Relaxed structures: In2AlPSb2

In In2AlPSb2, every P atom was replaced by N or As. Each began in the structure of In2AlPSb2, and the atoms and the lattice relaxed within its symmetry.

In2AlAsSb2 (C2/m), unstable to distortion according to a learned potential, relaxed in PBE (VASP):
{"group": "C2/m", "cell": {"a": 6.22, "b": 5.891, "c": 17.728, "beta": 91.7}, "sites": [["Al", "4i", 0.0481, 0.5, 0.927], ["As", "4i", 0.0451, 0, 0.0681], ["In", "4i", 0.0391, 0.5, 0.3968], ["In", "4i", 0.1081, 0, 0.7802], ["Sb", "4i", 0.0324, 0, 0.4198], ["Sb", "4i", 0.0981, 0.5, 0.7678]]}
